Relaxed structures from a DFT study of C on Si's site in Si3N4 (P31c)

They can include metastable forms and reference structures, such as a clean host or a free molecule. Learned potentials proposed many of the starting structures, and made any amorphous part.

A periodic cell (CN48Si35), relaxed in r2SCAN:
84
Lattice="3.8763 -6.7139 5.6197 -7.7525 0 5.6197 -3.8763 -6.7139 -5.6197" pbc="T T T"
N -3.896 -6.686 -3.984
N -2.656 -8.819 -2.601
N -6.332 -6.708 -2.605
N -2.669 -4.604 -2.613
N -5.527 -4.415 -1.352
N -5.015 -9.347 -1.261
N -8.772 -6.422 -1.293
N -1.034 -6.429 -1.291
N -1.17 -2.621 -1.286
Si -3.51 -8.461 -1.151
Si -5.493 -6.158 -1.19
Si -2.569 -5.609 -1.192
N -1.66 -10.959 -1.11
N -3.861 -6.759 -1.148
C -1.354 -9.931 0.038
Si -6.183 -9.618 -0.005
Si -7.97 -7.272 -0.012
Si -0.278 -7.331 -0.005
Si -5.226 -3.295 -0.032
Si -2.306 -2.9 -0.006
N -2.484 -8.931 0.203
N -6.322 -6.742 0.201
N -2.668 -4.591 0.196
N -1.174 -10.689 1.371
N -5.562 -9.04 1.522
N -8.781 -7.018 1.516
N -5.043 -4.123 1.516
N -1.689 -2.322 1.528
Si 0.286 -11.687 1.582
Si -2.515 -7.876 1.641
Si -10.324 -7.814 1.63
Si -5.494 -7.307 1.623
N -1.005 -7.023 1.553
N -3.847 -6.756 1.614
Si -3.554 -5.037 1.621
Si -1.635 -0.589 1.633
N -3.883 -11.201 2.484
N -7.769 -4.48 2.501
N 0.032 -4.446 2.544
Si -2.307 -10.531 2.732
Si -4.099 -12.891 2.795
Si -5.234 -10.162 2.805
Si -7.976 -6.172 2.796
Si -0.205 -6.131 2.822
Si -6.19 -3.836 2.81
Si -9.129 -3.45 2.805
Si -1.342 -3.438 2.816
Si 1.615 -3.781 2.884
N -6.501 -11.331 3.013
N -2.688 -8.864 3.025
N -6.327 -6.693 3
N 1.47 -6.581 3.045
N -2.622 -4.613 3.01
N -6.552 -2.142 3.02
N -5.091 -9.324 4.338
N -1.029 -6.413 4.339
Si -6.419 -12.31 4.443
Si -3.593 -8.432 4.447
N -3.889 -6.726 4.443
Si -5.527 -6.161 4.445
Si -2.568 -5.606 4.44
N -5.589 -4.418 4.361
Si -7.454 -1.691 4.441
Si 2.267 -6.03 4.52
N -0.002 -8.959 5.303
N -3.882 -2.252 5.309
N -7.909 -9.068 5.369
Si -6.247 -9.617 5.621
Si -0.22 -7.269 5.611
Si -5.245 -3.277 5.638
N -6.5 -11.31 5.829
N -2.643 -8.858 5.819
N -6.361 -6.841 5.801
N 1.416 -6.726 5.841
N -2.681 -4.592 5.825
N -6.52 -2.103 5.83
N -1.036 -7.036 7.14
N -5.622 -9.028 7.165
Si -2.567 -7.856 7.244
N -3.886 -6.731 7.245
N -5.028 -4.089 7.185
Si -5.522 -7.294 7.275
Si -3.565 -5.029 7.255
N -3.877 -6.692 10.08

A periodic cell (CN48Si35, charge +2), relaxed in r2SCAN:
84
Lattice="3.8763 -6.7139 5.6197 -7.7525 0 5.6197 -3.8763 -6.7139 -5.6197" pbc="T T T"
N -3.872 -6.702 -3.998
N -2.654 -8.809 -2.589
N -6.333 -6.692 -2.611
N -2.671 -4.571 -2.604
N -5.554 -4.374 -1.362
N -8.758 -6.39 -1.296
N -1.054 -6.391 -1.286
N -5.014 -9.307 -1.246
Si -3.57 -8.353 -1.204
N -3.91 -6.676 -1.191
Si -5.531 -6.11 -1.194
Si -2.593 -5.574 -1.171
N -1.157 -2.612 -1.237
N -1.58 -11.085 -1.093
N -1.131 -8.945 -0.226
C -1.282 -10.322 -0.017
Si -6.182 -9.595 0
Si -7.97 -7.265 -0.013
Si -0.36 -7.292 0.02
Si -5.221 -3.285 -0.026
Si -2.305 -2.888 0.034
N -2.504 -8.601 0.166
N -6.336 -6.714 0.201
N -2.674 -4.573 0.219
N -1.172 -10.829 1.321
N -5.541 -9.014 1.521
N -8.791 -6.996 1.508
N -5.053 -4.099 1.523
Si 0.329 -11.729 1.609
Si -10.305 -7.826 1.626
Si -5.51 -7.276 1.62
N -1.015 -6.94 1.58
Si -3.565 -4.987 1.648
N -1.667 -2.321 1.555
Si -2.538 -7.742 1.686
N -3.886 -6.687 1.656
Si -1.623 -0.592 1.651
N -3.862 -11.194 2.422
N -7.768 -4.483 2.501
N 0.061 -4.443 2.637
Si -2.298 -10.517 2.711
Si -5.211 -10.174 2.747
Si -4.088 -12.883 2.779
Si -7.986 -6.178 2.803
Si -6.182 -3.842 2.822
Si -1.331 -3.424 2.849
Si -0.199 -6.128 2.861
Si 1.625 -3.758 2.867
Si -9.095 -3.462 2.901
N -6.499 -11.311 3.01
N -2.627 -8.836 2.987
N -6.353 -6.721 3.011
N 1.457 -6.658 3.036
N -2.613 -4.588 3.03
N -6.55 -2.15 3.028
N -4.945 -9.373 4.312
Si -6.411 -12.325 4.4
Si -3.483 -8.384 4.415
N -3.888 -6.716 4.448
N -1.04 -6.419 4.357
Si -5.545 -6.193 4.442
N -5.602 -4.445 4.379
Si 2.269 -6.196 4.496
Si -2.567 -5.581 4.454
Si -7.42 -1.717 4.462
N 0.003 -8.956 5.316
N -3.882 -2.244 5.315
Si -0.234 -7.278 5.628
Si -5.229 -3.29 5.638
Si -5.623 -9.853 5.744
N -6.486 -11.275 5.806
N -2.638 -8.847 5.828
N -6.401 -6.964 5.772
N 1.417 -6.759 5.847
N -2.676 -4.572 5.837
N -6.503 -2.124 5.846
N -1.043 -7.026 7.149
N -5.516 -9.058 7.207
N -3.895 -6.728 7.242
Si -3.56 -5.028 7.25
N -5.028 -4.098 7.198
Si -2.563 -7.851 7.26
Si -5.522 -7.303 7.255
N -3.851 -6.715 10.077

A periodic cell (CN48Si35, charge -2), relaxed in r2SCAN:
84
Lattice="3.8763 -6.7139 5.6197 -7.7525 0 5.6197 -3.8763 -6.7139 -5.6197" pbc="T T T"
N -3.9 -6.697 -4.007
N -2.648 -8.85 -2.643
N -6.335 -6.704 -2.619
N -2.65 -4.628 -2.644
N -1.573 -11.213 -1.435
N -5.031 -9.34 -1.301
N -8.795 -6.415 -1.282
N -1.008 -6.393 -1.304
N -5.56 -4.447 -1.271
N -1.158 -2.669 -1.3
Si -3.483 -8.503 -1.178
N -3.853 -6.775 -1.184
Si -5.481 -6.186 -1.189
Si -2.57 -5.618 -1.212
Si -6.171 -9.619 -0.026
N -0.14 -8.894 0.021
Si -7.967 -7.275 -0.021
Si -0.24 -7.169 0.05
Si -5.234 -3.303 -0.007
Si -2.318 -2.911 -0.026
N -2.616 -8.92 0.211
N -6.311 -6.768 0.199
N -2.692 -4.595 0.17
C -1.287 -9.345 0.827
N -1.178 -10.664 1.537
N -5.584 -9.054 1.521
N -8.776 -7.032 1.507
N -1.088 -6.783 1.5
N -5.021 -4.13 1.519
N -1.694 -2.329 1.503
Si 0.233 -11.681 1.572
Si -2.382 -7.977 1.637
Si -10.327 -7.832 1.615
Si -5.452 -7.32 1.621
Si -3.535 -5.086 1.615
Si -1.642 -0.588 1.6
N -3.826 -6.779 1.65
N -3.888 -11.192 2.541
N -7.748 -4.498 2.464
N 0.03 -4.451 2.492
Si -4.111 -12.882 2.808
Si -2.315 -10.53 2.839
Si -5.251 -10.161 2.813
Si -7.96 -6.185 2.781
Si -0.21 -6.126 2.803
Si -6.177 -3.845 2.778
Si 1.64 -3.842 2.838
Si -9.113 -3.476 2.775
Si -1.332 -3.451 2.791
N -6.5 -11.349 2.989
N 1.367 -6.815 3.007
N -6.314 -6.704 2.995
N -2.628 -4.603 3.005
N -6.538 -2.159 3.008
N -2.71 -8.87 3.1
N -5.149 -9.3 4.345
N -1.029 -6.406 4.333
N -5.573 -4.406 4.314
Si -6.485 -12.314 4.431
Si -5.505 -6.138 4.427
Si 2.242 -6.115 4.386
Si -2.559 -5.601 4.426
Si -7.446 -1.729 4.428
Si -3.625 -8.43 4.475
N -3.883 -6.718 4.462
N -0.019 -8.966 5.296
N -3.87 -2.244 5.265
Si -6.305 -9.598 5.643
Si -0.217 -7.268 5.596
Si -5.226 -3.272 5.588
N -6.566 -11.293 5.809
N -2.658 -8.864 5.843
N 1.42 -6.76 5.799
N -6.319 -6.738 5.809
N -2.67 -4.592 5.812
N -6.504 -2.115 5.806
N -5.528 -9.059 7.127
N -1.032 -7.032 7.138
N -5.029 -4.088 7.089
Si -3.585 -5.018 7.239
Si -2.57 -7.849 7.25
Si -5.523 -7.327 7.251
N -3.89 -6.729 7.253
N -3.881 -6.766 10.049

A periodic cell (CN48Si35, charge -1, atomic moments summing to 0.6 μB), relaxed in r2SCAN:
84
Lattice="3.8763 -6.7139 5.6197 -7.7525 0 5.6197 -3.8763 -6.7139 -5.6197" pbc="T T T"
N -3.898 -6.687 -3.987
N -2.648 -8.865 -2.618
N -6.33 -6.702 -2.611
N -2.658 -4.623 -2.622
N -1.623 -11.219 -1.423
N -4.979 -9.374 -1.263
N -8.789 -6.408 -1.289
N -1.027 -6.407 -1.281
N -5.537 -4.422 -1.312
N -1.157 -2.661 -1.288
Si -5.484 -6.172 -1.189
Si -2.576 -5.613 -1.19
Si -3.454 -8.504 -1.139
N -3.851 -6.784 -1.144
N -0.114 -8.955 -0.088
Si -6.167 -9.619 -0.019
Si -7.979 -7.268 -0.019
Si -0.26 -7.235 0.041
Si -5.231 -3.285 -0.021
Si -2.308 -2.901 -0.012
N -6.33 -6.738 0.201
N -2.688 -4.589 0.195
N -2.477 -8.855 0.287
C -1.267 -9.645 0.391
N -1.133 -10.58 1.507
N -5.563 -9.035 1.518
N -8.782 -7.032 1.518
N -5.045 -4.103 1.515
N -1.684 -2.328 1.523
Si 0.264 -11.676 1.581
Si -10.328 -7.835 1.633
Si -5.515 -7.3 1.627
N -1.07 -6.946 1.551
N -3.891 -6.714 1.648
Si -3.564 -5.013 1.632
Si -1.637 -0.588 1.613
Si -2.555 -7.812 1.679
N -3.87 -11.181 2.509
N -7.762 -4.498 2.483
N 0.017 -4.487 2.461
Si -4.102 -12.876 2.804
Si -2.305 -10.497 2.797
Si -5.243 -10.162 2.803
Si -7.982 -6.182 2.799
Si -0.207 -6.159 2.821
Si 1.623 -3.862 2.823
Si -6.194 -3.837 2.788
Si -9.119 -3.469 2.793
Si -1.314 -3.457 2.801
N -6.498 -11.34 2.992
N 1.371 -6.829 3.018
N -6.339 -6.706 3.014
N -2.631 -4.594 3.017
N -6.547 -2.153 3.009
N -2.703 -8.83 3.056
N -5.112 -9.312 4.334
N -1.035 -6.406 4.345
N -5.579 -4.406 4.32
Si -6.474 -12.319 4.428
Si -5.525 -6.139 4.443
Si 2.24 -6.128 4.394
Si -2.564 -5.593 4.442
Si -7.445 -1.723 4.436
Si -3.612 -8.416 4.468
N -3.893 -6.71 4.455
N -0.008 -8.96 5.303
N -3.862 -2.24 5.272
Si -6.251 -9.62 5.63
Si -0.214 -7.264 5.609
Si -5.224 -3.269 5.592
N -6.542 -11.307 5.812
N -2.649 -8.848 5.827
N -6.345 -6.771 5.817
N 1.425 -6.756 5.815
N -2.67 -4.586 5.824
N -6.502 -2.11 5.817
N -5.538 -9.066 7.129
N -1.032 -7.026 7.144
N -5.033 -4.096 7.091
N -3.895 -6.73 7.249
Si -3.586 -5.02 7.245
Si -2.569 -7.844 7.251
Si -5.526 -7.335 7.256
N -3.879 -6.758 10.055

A periodic cell (CN48Si35, charge +1, atomic moments summing to 0.5 μB), relaxed in r2SCAN:
84
Lattice="3.8763 -6.7139 5.6197 -7.7525 0 5.6197 -3.8763 -6.7139 -5.6197" pbc="T T T"
N -3.866 -6.725 -3.993
N -2.656 -8.81 -2.579
N -6.324 -6.693 -2.617
N -2.658 -4.584 -2.602
N -5.552 -4.368 -1.366
N -5.026 -9.301 -1.252
N -8.744 -6.422 -1.31
N -1.05 -6.388 -1.281
N -1.154 -2.623 -1.263
Si -3.581 -8.342 -1.198
N -3.915 -6.662 -1.199
Si -5.531 -6.101 -1.198
Si -2.586 -5.572 -1.174
N -1.541 -11.072 -1.104
N -1.173 -8.907 -0.197
C -1.169 -10.286 -0.023
Si -6.181 -9.603 0.003
Si -7.963 -7.272 -0.014
Si -0.373 -7.306 0.027
Si -5.221 -3.278 -0.03
Si -2.297 -2.893 0.015
N -2.557 -8.562 0.178
N -6.331 -6.716 0.199
N -2.671 -4.573 0.22
N -1.118 -10.819 1.323
N -5.543 -9.02 1.521
N -8.778 -7.023 1.515
N -5.047 -4.09 1.522
N -1.668 -2.328 1.544
Si 0.362 -11.756 1.602
Si -10.3 -7.842 1.629
Si -5.514 -7.28 1.625
N -1.023 -6.928 1.59
Si -3.566 -4.982 1.649
Si -1.617 -0.596 1.644
Si -2.553 -7.734 1.695
N -3.899 -6.673 1.67
N -3.848 -11.195 2.416
N -7.758 -4.488 2.506
N 0.066 -4.437 2.64
Si -2.28 -10.509 2.693
Si -4.081 -12.884 2.773
Si -5.199 -10.172 2.767
Si -7.987 -6.175 2.806
Si -6.182 -3.845 2.82
Si -9.098 -3.462 2.847
Si -1.329 -3.425 2.846
Si -0.194 -6.121 2.864
Si 1.638 -3.76 2.897
N -6.482 -11.328 3.019
N -2.641 -8.835 2.993
N -6.355 -6.722 3.015
N 1.465 -6.638 3.041
N -2.612 -4.59 3.034
N -6.54 -2.153 3.027
N -4.97 -9.38 4.314
Si -6.385 -12.336 4.427
Si -3.523 -8.416 4.432
N -1.033 -6.411 4.362
Si -5.544 -6.198 4.446
N -5.591 -4.449 4.377
N -3.89 -6.727 4.456
Si 2.295 -6.169 4.497
Si -2.57 -5.593 4.457
Si -7.421 -1.725 4.456
N 0.011 -8.955 5.308
N -3.88 -2.253 5.317
Si -5.99 -9.71 5.647
Si -0.224 -7.276 5.624
Si -5.225 -3.299 5.644
N -6.412 -11.359 5.846
N -2.625 -8.839 5.825
N -6.409 -6.948 5.781
N 1.428 -6.754 5.841
N -2.677 -4.58 5.84
N -6.503 -2.139 5.845
N -1.037 -7.03 7.145
N -5.562 -9.055 7.184
N -3.895 -6.733 7.248
N -5.021 -4.095 7.208
Si -2.562 -7.855 7.256
Si -5.526 -7.319 7.265
Si -3.555 -5.032 7.264
N -3.837 -6.728 10.076

A periodic cell (CN48Si35), relaxed in r2SCAN:
84
Lattice="3.8763 -6.7139 5.6197 -7.7525 0 5.6197 -3.8763 -6.7139 -5.6197" pbc="T T T"
N -3.868 -6.707 -3.973
N -6.33 -6.691 -2.592
N -2.622 -4.592 -2.6
N -2.685 -8.847 -2.549
N -8.763 -6.396 -1.268
N -1.025 -6.419 -1.292
N -5.588 -4.355 -1.314
N -1.15 -2.624 -1.28
N -1.743 -11.092 -1.239
N -5.013 -9.346 -1.247
N -3.882 -6.679 -1.164
Si -5.512 -6.1 -1.181
Si -2.545 -5.585 -1.181
Si -3.565 -8.376 -1.099
Si -1.364 -9.951 0.038
Si -6.187 -9.61 0.005
Si -7.949 -7.261 0.008
Si -0.298 -7.291 0.02
Si -5.216 -3.284 -0.004
Si -2.284 -2.895 0.011
N -6.289 -6.738 0.222
N -2.627 -4.588 0.215
N -2.612 -8.704 0.345
N -1.145 -10.801 1.53
N -5.574 -9.045 1.53
N -1.201 -7.105 1.55
N -8.765 -7.037 1.541
N -5.013 -4.17 1.514
N -1.674 -2.312 1.545
Si 0.326 -11.72 1.634
C -2.565 -7.835 1.622
Si -5.427 -7.328 1.636
N -3.718 -6.844 1.633
Si -3.497 -5.084 1.629
Si -1.624 -0.576 1.648
Si -10.309 -7.838 1.662
N -3.867 -11.176 2.482
N -7.74 -4.488 2.491
N -0.023 -4.507 2.494
Si -4.094 -12.868 2.808
Si -2.307 -10.469 2.754
Si -5.226 -10.16 2.8
N -2.683 -8.735 2.842
Si -7.945 -6.18 2.803
Si -0.3 -6.206 2.81
Si -6.161 -3.845 2.802
Si 1.542 -3.828 2.829
Si -9.088 -3.443 2.802
Si -1.344 -3.439 2.825
N -6.504 -11.32 3.026
N -6.284 -6.692 3.007
N 1.378 -6.705 3.031
N -2.627 -4.605 3.035
N -6.539 -2.146 3.002
N -5.012 -9.324 4.319
Si -3.541 -8.372 4.367
N -1.055 -6.425 4.364
N -5.581 -4.398 4.359
Si -7.434 -1.7 4.441
Si -6.432 -12.309 4.452
N -3.901 -6.694 4.462
Si -5.537 -6.135 4.473
Si 2.219 -6.129 4.456
Si -2.577 -5.589 4.463
N -7.754 -8.958 5.302
N 0.015 -8.961 5.332
N -3.876 -2.237 5.307
Si -6.165 -9.601 5.604
Si -0.226 -7.273 5.633
Si -5.234 -3.267 5.631
N -6.528 -11.291 5.831
N -2.612 -8.809 5.78
N 1.418 -6.74 5.846
N -2.688 -4.579 5.845
N -6.512 -2.105 5.843
N -6.396 -6.729 5.86
N -5.56 -9.03 7.143
Si -2.575 -7.835 7.235
N -1.039 -7.013 7.157
N -5.048 -4.081 7.174
Si -5.536 -7.295 7.267
N -3.902 -6.715 7.26
Si -3.579 -5.012 7.271
N -3.888 -6.707 10.064

A periodic cell (CN48Si35, charge +2), relaxed in r2SCAN:
84
Lattice="3.8763 -6.7139 5.6197 -7.7525 0 5.6197 -3.8763 -6.7139 -5.6197" pbc="T T T"
N -3.846 -6.725 -3.949
N -6.265 -6.434 -2.666
N -2.614 -4.613 -2.563
N -2.679 -8.869 -2.546
N -1.723 -11.116 -1.261
N -8.774 -6.429 -1.286
N -1.044 -6.44 -1.272
N -5.542 -4.425 -1.288
N -1.149 -2.634 -1.254
N -4.994 -9.342 -1.226
Si -3.531 -8.416 -1.087
N -3.861 -6.724 -1.063
Si -5.47 -6.147 -1.056
Si -2.544 -5.593 -1.126
Si -0.174 -7.343 -0.097
Si -1.27 -10.017 -0.002
Si -6.191 -9.605 0.01
Si -7.994 -7.284 0.009
Si -5.226 -3.264 -0.046
Si -2.288 -2.912 0.03
N -6.348 -6.752 0.249
N -2.483 -8.737 0.326
N -2.644 -4.61 0.278
N -1.093 -10.875 1.507
N -5.615 -9.035 1.54
C -2.191 -7.935 1.465
N -1.047 -7.232 1.489
N -8.785 -7.041 1.541
N -5.056 -4.124 1.496
Si 0.421 -11.758 1.632
N -1.706 -2.297 1.581
Si -1.59 -0.579 1.604
Si -10.303 -7.866 1.666
Si -5.589 -7.334 1.705
Si -3.563 -5.023 1.706
N -3.943 -6.778 1.871
N -3.891 -11.174 2.43
N -3.099 -7.793 2.523
N -7.767 -4.486 2.483
N -0.022 -4.516 2.478
Si -2.227 -11.263 2.703
Si -4.197 -12.873 2.787
Si -5.229 -10.141 2.783
Si -8.004 -6.16 2.813
Si -0.247 -6.197 2.837
Si -6.202 -3.822 2.785
Si 1.558 -3.842 2.81
Si -9.094 -3.437 2.825
Si -1.334 -3.437 2.844
N -6.477 -11.329 3.029
N 1.394 -6.725 3.032
N -6.576 -2.135 2.964
N -6.384 -6.706 3.081
N -2.625 -4.583 3.062
N -4.96 -9.294 4.274
Si -3.592 -8.222 4.318
N -1.055 -6.433 4.349
N -5.616 -4.358 4.335
Si -6.431 -12.322 4.447
Si 2.236 -6.146 4.448
Si -7.434 -1.704 4.435
Si -5.569 -6.069 4.485
Si -2.568 -5.56 4.488
N -3.949 -6.585 4.564
N -7.671 -9.016 5.254
N 0.024 -8.974 5.302
N -3.878 -2.243 5.284
Si -6.077 -9.626 5.598
Si -0.216 -7.29 5.61
Si -5.236 -3.266 5.617
N -2.601 -8.755 5.662
N -6.449 -11.312 5.835
N 1.422 -6.736 5.84
N -6.505 -2.103 5.835
N -6.37 -6.716 5.864
N -2.641 -4.567 5.873
N -5.537 -9.031 7.144
N -1.033 -7.048 7.135
Si -2.591 -7.836 7.193
N -5.039 -4.085 7.157
Si -5.512 -7.295 7.262
N -3.89 -6.705 7.277
Si -3.568 -5.006 7.269
N -3.883 -6.711 10.079

A periodic cell (CN48Si35, charge -2), relaxed in r2SCAN:
84
Lattice="3.8763 -6.7139 5.6197 -7.7525 0 5.6197 -3.8763 -6.7139 -5.6197" pbc="T T T"
N -3.856 -6.715 -4
N -2.691 -8.863 -2.678
N -6.319 -6.689 -2.606
N -2.65 -4.588 -2.619
N -1.675 -11.156 -1.329
N -4.98 -9.354 -1.281
N -8.73 -6.388 -1.278
N -1.086 -6.444 -1.284
N -5.588 -4.328 -1.334
N -1.156 -2.631 -1.293
Si -3.504 -8.399 -1.181
N -3.896 -6.69 -1.204
Si -5.505 -6.086 -1.195
Si -2.582 -5.591 -1.199
Si -1.36 -10.002 -0.063
Si -6.159 -9.694 -0.047
N -2.409 -8.7 0.033
Si -7.912 -7.272 -0.006
Si -5.232 -3.252 -0.02
Si -2.301 -2.882 -0.006
Si -0.619 -7.469 0.098
N -6.271 -6.717 0.222
N -2.686 -4.561 0.172
N -1.164 -10.794 1.497
N -5.569 -9.06 1.5
N -8.758 -7.045 1.51
N -5.058 -4.12 1.494
N -1.66 -2.318 1.522
Si 0.3 -11.723 1.614
Si -10.297 -7.846 1.592
Si -5.404 -7.323 1.648
Si -3.557 -5.008 1.607
Si -1.601 -0.588 1.645
N -1.216 -7.037 1.737
N -3.763 -6.726 1.73
N -3.843 -11.146 2.462
C -2.512 -7.249 2.48
N -7.768 -4.521 2.5
N 0.018 -4.495 2.464
Si -2.303 -10.362 2.728
Si -4.068 -12.84 2.798
Si -5.231 -10.171 2.774
Si -7.977 -6.223 2.829
Si -0.193 -6.173 2.839
Si -6.192 -3.868 2.793
Si 1.581 -3.83 2.768
Si -9.101 -3.461 2.794
Si -1.326 -3.454 2.807
N -6.482 -11.366 2.97
N -2.716 -8.666 3.011
N -6.337 -6.741 3.017
N 1.433 -6.744 3.031
N -2.656 -4.537 2.984
N -6.542 -2.168 2.999
Si -2.583 -5.83 4.175
N -5.037 -9.416 4.337
N -5.614 -4.434 4.339
Si -6.414 -12.325 4.423
N -0.908 -6.313 4.418
Si 2.268 -6.163 4.427
Si -7.425 -1.726 4.424
Si -3.629 -8.429 4.476
Si -5.643 -6.189 4.523
N -4.025 -6.765 4.56
N -7.724 -9.024 5.288
N 0.003 -8.926 5.331
N -3.842 -2.248 5.269
Si -6.179 -9.638 5.613
Si -0.192 -7.227 5.646
Si -5.194 -3.292 5.581
N -2.699 -4.657 5.723
N -6.528 -11.331 5.82
N -2.64 -8.825 5.836
N 1.469 -6.75 5.84
N -6.476 -2.121 5.789
N -6.525 -6.781 5.889
N -5.548 -9.058 7.133
N -5.016 -4.103 7.119
Si -5.56 -7.312 7.223
N -1.02 -7.017 7.175
Si -3.543 -5.051 7.17
Si -2.567 -7.835 7.254
N -3.906 -6.743 7.267
N -3.849 -6.74 10.055

A periodic cell (CN48Si35, charge -1, atomic moments summing to 0.6 μB), relaxed in r2SCAN:
84
Lattice="3.8763 -6.7139 5.6197 -7.7525 0 5.6197 -3.8763 -6.7139 -5.6197" pbc="T T T"
N -3.867 -6.714 -3.997
N -2.718 -8.869 -2.658
N -6.327 -6.683 -2.603
N -2.636 -4.602 -2.597
N -1.648 -11.154 -1.338
N -5.048 -9.321 -1.293
N -8.744 -6.387 -1.269
N -1.046 -6.44 -1.279
N -5.585 -4.338 -1.333
N -1.157 -2.629 -1.29
Si -3.536 -8.426 -1.16
N -3.885 -6.7 -1.18
Si -5.499 -6.094 -1.194
Si -2.563 -5.607 -1.176
Si -1.386 -9.995 -0.047
Si -6.166 -9.597 -0.008
Si -7.926 -7.252 0.006
Si -5.226 -3.272 -0.015
Si -2.297 -2.894 -0.001
N -2.578 -8.866 0.09
Si -0.415 -7.382 0.058
N -6.27 -6.72 0.227
N -2.654 -4.582 0.21
N -1.145 -10.808 1.499
N -5.571 -9.034 1.533
N -8.762 -7.037 1.527
N -5.031 -4.144 1.508
N -1.678 -2.313 1.525
Si 0.314 -11.725 1.629
Si -10.307 -7.843 1.616
Si -5.404 -7.315 1.648
N -1.212 -7.068 1.649
Si -3.523 -5.036 1.645
Si -1.621 -0.575 1.639
N -3.721 -6.774 1.731
C -2.529 -7.532 2.08
N -3.854 -11.146 2.479
N -7.751 -4.504 2.503
N -0.013 -4.503 2.498
Si -2.294 -10.404 2.716
Si -4.079 -12.839 2.807
Si -5.221 -10.15 2.801
Si -7.961 -6.201 2.821
Si -0.265 -6.185 2.838
Si -6.174 -3.857 2.8
Si 1.56 -3.835 2.788
Si -9.101 -3.461 2.8
Si -1.343 -3.436 2.814
N -6.491 -11.327 3.017
N -2.674 -8.677 2.96
N -6.302 -6.706 3.015
N 1.383 -6.744 3.035
N -2.636 -4.584 3.042
N -6.54 -2.158 3.002
N -5.011 -9.341 4.338
Si -6.422 -12.317 4.446
Si -3.564 -8.38 4.447
N -1.043 -6.392 4.386
Si 2.245 -6.155 4.428
N -5.584 -4.409 4.352
Si -7.431 -1.716 4.429
N -3.921 -6.694 4.512
Si -5.572 -6.154 4.494
Si -2.585 -5.586 4.463
N -7.734 -9.006 5.293
N 0.004 -8.945 5.328
N -3.863 -2.229 5.3
Si -6.168 -9.625 5.61
Si -0.221 -7.253 5.638
Si -5.218 -3.264 5.606
N -6.513 -11.318 5.836
N -2.623 -8.815 5.833
N 1.43 -6.738 5.833
N -2.682 -4.565 5.842
N -6.496 -2.107 5.804
N -6.453 -6.759 5.867
N -5.551 -9.047 7.141
N -5.038 -4.095 7.133
N -1.032 -7 7.167
Si -2.57 -7.825 7.259
Si -5.557 -7.308 7.251
N -3.913 -6.718 7.272
Si -3.573 -5.016 7.262
N -3.868 -6.731 10.055

A periodic cell (CN48Si35, charge +1, atomic moments summing to 0.7 μB), relaxed in r2SCAN:
84
Lattice="3.8763 -6.7139 5.6197 -7.7525 0 5.6197 -3.8763 -6.7139 -5.6197" pbc="T T T"
N -3.869 -6.708 -3.959
N -6.328 -6.689 -2.591
N -2.622 -4.594 -2.597
N -2.688 -8.845 -2.546
N -8.762 -6.396 -1.269
N -1.021 -6.42 -1.293
N -5.589 -4.35 -1.315
N -1.149 -2.625 -1.283
N -1.746 -11.091 -1.238
N -5.015 -9.35 -1.246
Si -5.526 -6.088 -1.179
Si -2.528 -5.579 -1.179
Si -3.568 -8.393 -1.097
N -3.882 -6.679 -1.147
Si -1.361 -9.952 0.035
Si -6.192 -9.612 0.003
Si -7.951 -7.264 0.004
Si -0.295 -7.295 0.016
Si -5.214 -3.279 -0.007
Si -2.284 -2.892 0.007
N -6.288 -6.74 0.222
N -2.628 -4.588 0.216
N -2.611 -8.699 0.349
N -1.144 -10.801 1.527
N -5.577 -9.05 1.528
N -1.199 -7.105 1.547
N -8.762 -7.037 1.539
N -5.013 -4.167 1.512
N -1.675 -2.316 1.544
Si 0.326 -11.709 1.638
C -2.548 -7.84 1.622
Si -5.449 -7.339 1.638
N -3.716 -6.848 1.629
Si -3.499 -5.06 1.631
Si -10.296 -7.843 1.666
Si -1.634 -0.586 1.65
N -3.867 -11.175 2.477
N -7.739 -4.488 2.487
N -0.023 -4.509 2.49
Si -2.307 -10.475 2.748
Si -4.093 -12.865 2.806
Si -5.228 -10.164 2.797
N -2.685 -8.734 2.839
Si -7.946 -6.176 2.799
Si -0.3 -6.205 2.811
Si -6.163 -3.843 2.8
Si 1.54 -3.83 2.828
Si -9.086 -3.444 2.8
Si -1.342 -3.441 2.823
N -6.506 -11.323 3.029
N -6.283 -6.688 3.009
N 1.379 -6.703 3.031
N -2.627 -4.608 3.037
N -6.542 -2.143 3.004
N -5.012 -9.326 4.315
Si -3.544 -8.384 4.369
N -1.052 -6.427 4.364
N -5.582 -4.394 4.357
Si -7.434 -1.71 4.445
Si -6.421 -12.304 4.455
N -3.9 -6.692 4.454
Si -5.549 -6.124 4.476
Si 2.208 -6.122 4.458
Si -2.562 -5.584 4.467
N -7.752 -8.96 5.298
N 0.017 -8.961 5.327
N -3.878 -2.237 5.302
Si -6.165 -9.601 5.603
Si -0.225 -7.276 5.633
Si -5.233 -3.266 5.631
N -6.531 -11.291 5.833
N -2.611 -8.806 5.779
N 1.421 -6.742 5.848
N -2.691 -4.581 5.846
N -6.511 -2.102 5.847
N -6.394 -6.732 5.861
N -5.56 -9.032 7.142
Si -2.562 -7.839 7.237
N -1.036 -7.012 7.157
N -5.051 -4.079 7.175
Si -5.544 -7.303 7.269
N -3.901 -6.715 7.26
Si -3.582 -5 7.273
N -3.889 -6.706 10.067
